Mn4FeRu3Ni4In4 (P-43m)

This crystal was modelled from MnRuNiGa (F-43m) by replacing 25% of the Ru by Fe in an ordered pattern, then replacing Ga by In.

We optimised the atoms and lattice with plane-wave r2SCAN, keeping the symmetry. For comparison we relaxed it with the hybrid HSE06, PBEsol and the machine-learned potential MACE-MPA-0.

Computing times, on virtual CPUs of a shared AMD EPYC server
Method | k-points | One run
r2SCAN | 6×6×6 | 2.8 min on 2 CPUs
PBEsol | 6×6×6 | 2.3 min on 1 CPU
r2SCAN (second run) | 6×6×6 | 88 s on 2 CPUs
HSE06 | 6×6×6 | 2.9 min on 16 CPUs
MACE-MPA-0 | n/a | under 1 s on 1 CPU
PBEsol+DMFT (w2dynamics) | 6×6×6 | not given
One run is the wall time to compute the 16-atom cell from scratch, at fixed geometry with those k-points, plus any analysis of its bands, orbitals and charges, which differs between methods. DMFT's k-points and times are for primitive cells, which can have fewer atoms, and one run covers its bands and all the iterations of its loop.

r2SCAN tends to overstate a metal's moments. The formation energy's elemental references include antiferromagnetic fcc Mn. HSE06 tends to make a metal's bands too wide and its moments too large, so a GGA is often nearer to measurement. The density of states is a broadened average over interpolated bands, and can be 20% or more from the value at the Fermi level itself. The spins were started parallel, and another order may lie lower.

Cubic, P-43m (No. 215), with a = 6.126 Å
Mn 4e (0.251, 0.251, 0.749)
Ni 1b (1/2, 1/2, 1/2), 3d (0, 0, 1/2)
In 4e (0.247, 0.247, 0.247)
Fe 1a (0, 0, 0)
Ru 3c (0, 1/2, 1/2)

At 0 K, MACE-MPA-0 finds no imaginary vibration at the zone centre.

Property | r2SCAN | HSE06 | PBEsol | MACE-MPA-0
Formation energy (eV/atom) | −0.075 | −0.122 | 0.078 | 0.038
Spin moment per atom (μB) | 1.23 | 1.38 | 1.02 | n/a
Volume per atom (Å³) | 14.37 | 14.94 | 13.76 | 14.68
Bulk modulus (GPa) | n/a | n/a | n/a | 138
Density of states within 0.4 eV of E_F (states/eV per atom) | 0.67 | 0.43 | 0.82 | n/a

It has no band gap in r2SCAN. It has none in HSE06 either. Dynamical mean-field theory (PBEsol+DMFT in w2dynamics; U = 6.6 eV and J = 0.82 eV on Fe d; U = 6 eV and J = 0.76 eV on Mn d; U = 8.5 eV and J = 0.93 eV on Ni d; U = 4.7 eV and J = 0.62 eV on Ru d) describes the paramagnet at 600 K. Such results depend on U and J. The paramagnet is a bad metal, in which d electrons of Mn scatter too strongly to form quasiparticles, so it has no mass enhancement. It has unscreened d moments of up to 3.6 μB.